Relaxed structures: Zn4S3Se

Hydrostatic pressure was applied to Zn4S3Se. The atoms and the lattice relaxed at each pressure.

Zn4S3Se (P-4m2), relaxed in r2SCAN (our DFT code):
{"group": "P-4m2", "cell": {"a": 3.861, "c": 10.907}, "sites": [["S", "1c", 0.5, 0.5, 0.5], ["S", "2e", 0, 0, 0.2567], ["Se", "1b", 0.5, 0.5, 0], ["Zn", "2g", 0, 0.5, 0.135], ["Zn", "2g", 0, 0.5, 0.6215]]}

Zn4S3Se (P-4m2), relaxed in PBEsol (our DFT code):
{"group": "P-4m2", "cell": {"a": 3.838, "c": 10.843}, "sites": [["S", "1c", 0.5, 0.5, 0.5], ["S", "2e", 0, 0, 0.2568], ["Se", "1b", 0.5, 0.5, 0], ["Zn", "2g", 0, 0.5, 0.1353], ["Zn", "2g", 0, 0.5, 0.6215]]}

Zn4S3Se (P-4m2), relaxed in BLYP+U (VASP):
{"group": "P-4m2", "cell": {"a": 3.926, "c": 11.097}, "sites": [["S", "1c", 0.5, 0.5, 0.5], ["S", "2e", 0, 0, 0.2571], ["Se", "1b", 0.5, 0.5, 0], ["Zn", "2g", 0, 0.5, 0.1351], ["Zn", "2g", 0, 0.5, 0.6213]]}

Zn4S3Se (P-4m2), relaxed in r2SCAN+D4+SOC (our DFT code):
{"group": "P-4m2", "cell": {"a": 3.846, "c": 10.866}, "sites": [["S", "1c", 0.5, 0.5, 0.5], ["S", "2e", 0, 0, 0.2568], ["Se", "1b", 0.5, 0.5, 0], ["Zn", "2g", 0, 0.5, 0.1351], ["Zn", "2g", 0, 0.5, 0.6215]]}

Zn4S3Se (P-4m2), relaxed in HSE06 (our DFT code):
{"group": "P-4m2", "cell": {"a": 3.886, "c": 10.983}, "sites": [["S", "1c", 0.5, 0.5, 0.5], ["S", "2e", 0, 0, 0.2566], ["Se", "1b", 0.5, 0.5, 0], ["Zn", "2g", 0, 0.5, 0.1348], ["Zn", "2g", 0, 0.5, 0.6216]]}

Zn4S3Se (P-4m2), at 4 GPa, relaxed in r2SCAN (our DFT code):
{"group": "P-4m2", "cell": {"a": 3.8, "c": 10.732}, "sites": [["S", "1c", 0.5, 0.5, 0.5], ["S", "2e", 0, 0, 0.2568], ["Se", "1b", 0.5, 0.5, 0], ["Zn", "2g", 0, 0.5, 0.1353], ["Zn", "2g", 0, 0.5, 0.6215]]}

Zn4S3Se (P-4m2), at 4 GPa, relaxed in PBEsol (our DFT code):
{"group": "P-4m2", "cell": {"a": 3.777, "c": 10.669}, "sites": [["S", "1c", 0.5, 0.5, 0.5], ["S", "2e", 0, 0, 0.2569], ["Se", "1b", 0.5, 0.5, 0], ["Zn", "2g", 0, 0.5, 0.1355], ["Zn", "2g", 0, 0.5, 0.6214]]}

Zn4S3Se (P-4m2), at 4 GPa, relaxed in r2SCAN+D4+SOC (our DFT code):
{"group": "P-4m2", "cell": {"a": 3.787, "c": 10.695}, "sites": [["S", "1c", 0.5, 0.5, 0.5], ["S", "2e", 0, 0, 0.2568], ["Se", "1b", 0.5, 0.5, 0], ["Zn", "2g", 0, 0.5, 0.1354], ["Zn", "2g", 0, 0.5, 0.6215]]}

Zn4S3Se (P-4m2), at 4 GPa, relaxed in HSE06 (our DFT code):
{"group": "P-4m2", "cell": {"a": 3.822, "c": 10.798}, "sites": [["S", "1c", 0.5, 0.5, 0.5], ["S", "2e", 0, 0, 0.2567], ["Se", "1b", 0.5, 0.5, 0], ["Zn", "2g", 0, 0.5, 0.135], ["Zn", "2g", 0, 0.5, 0.6216]]}

Zn4S3Se (P-4m2), at 8 GPa, relaxed in r2SCAN (our DFT code):
{"group": "P-4m2", "cell": {"a": 3.75, "c": 10.586}, "sites": [["S", "1c", 0.5, 0.5, 0.5], ["S", "2e", 0, 0, 0.2568], ["Se", "1b", 0.5, 0.5, 0], ["Zn", "2g", 0, 0.5, 0.1354], ["Zn", "2g", 0, 0.5, 0.6215]]}

Zn4S3Se (P-4m2), at 8 GPa, relaxed in PBEsol (our DFT code):
{"group": "P-4m2", "cell": {"a": 3.728, "c": 10.525}, "sites": [["S", "1c", 0.5, 0.5, 0.5], ["S", "2e", 0, 0, 0.2569], ["Se", "1b", 0.5, 0.5, 0], ["Zn", "2g", 0, 0.5, 0.1357], ["Zn", "2g", 0, 0.5, 0.6214]]}

Zn4S3Se (P-4m2), at 8 GPa, relaxed in r2SCAN+D4+SOC (our DFT code):
{"group": "P-4m2", "cell": {"a": 3.739, "c": 10.553}, "sites": [["S", "1c", 0.5, 0.5, 0.5], ["S", "2e", 0, 0, 0.2569], ["Se", "1b", 0.5, 0.5, 0], ["Zn", "2g", 0, 0.5, 0.1355], ["Zn", "2g", 0, 0.5, 0.6215]]}

Zn4S3Se (P-4m2), at 8 GPa, relaxed in HSE06 (our DFT code):
{"group": "P-4m2", "cell": {"a": 3.769, "c": 10.646}, "sites": [["S", "1c", 0.5, 0.5, 0.5], ["S", "2e", 0, 0, 0.2567], ["Se", "1b", 0.5, 0.5, 0], ["Zn", "2g", 0, 0.5, 0.1352], ["Zn", "2g", 0, 0.5, 0.6215]]}

Zn4S3Se (P-4m2), at 16 GPa, relaxed in r2SCAN (our DFT code):
{"group": "P-4m2", "cell": {"a": 3.671, "c": 10.353}, "sites": [["S", "1c", 0.5, 0.5, 0.5], ["S", "2e", 0, 0, 0.2569], ["Se", "1b", 0.5, 0.5, 0], ["Zn", "2g", 0, 0.5, 0.1358], ["Zn", "2g", 0, 0.5, 0.6214]]}

Zn4S3Se (P-4m2), at 16 GPa, relaxed in PBEsol (our DFT code):
{"group": "P-4m2", "cell": {"a": 3.651, "c": 10.294}, "sites": [["S", "1c", 0.5, 0.5, 0.5], ["S", "2e", 0, 0, 0.257], ["Se", "1b", 0.5, 0.5, 0], ["Zn", "2g", 0, 0.5, 0.136], ["Zn", "2g", 0, 0.5, 0.6214]]}

Zn4S3Se (P-4m2), at 16 GPa, relaxed in BLYP+U (VASP):
{"group": "P-4m2", "cell": {"a": 3.693, "c": 10.424}, "sites": [["S", "1c", 0.5, 0.5, 0.5], ["S", "2e", 0, 0, 0.2573], ["Se", "1b", 0.5, 0.5, 0], ["Zn", "2g", 0, 0.5, 0.1362], ["Zn", "2g", 0, 0.5, 0.6212]]}

Zn4S3Se (P-4m2), at 16 GPa, relaxed in r2SCAN+D4+SOC (our DFT code):
{"group": "P-4m2", "cell": {"a": 3.662, "c": 10.323}, "sites": [["S", "1c", 0.5, 0.5, 0.5], ["S", "2e", 0, 0, 0.2569], ["Se", "1b", 0.5, 0.5, 0], ["Zn", "2g", 0, 0.5, 0.1358], ["Zn", "2g", 0, 0.5, 0.6214]]}

Zn4S3Se (P-4m2), at 16 GPa, relaxed in HSE06 (our DFT code):
{"group": "P-4m2", "cell": {"a": 3.688, "c": 10.403}, "sites": [["S", "1c", 0.5, 0.5, 0.5], ["S", "2e", 0, 0, 0.2568], ["Se", "1b", 0.5, 0.5, 0], ["Zn", "2g", 0, 0.5, 0.1355], ["Zn", "2g", 0, 0.5, 0.6215]]}
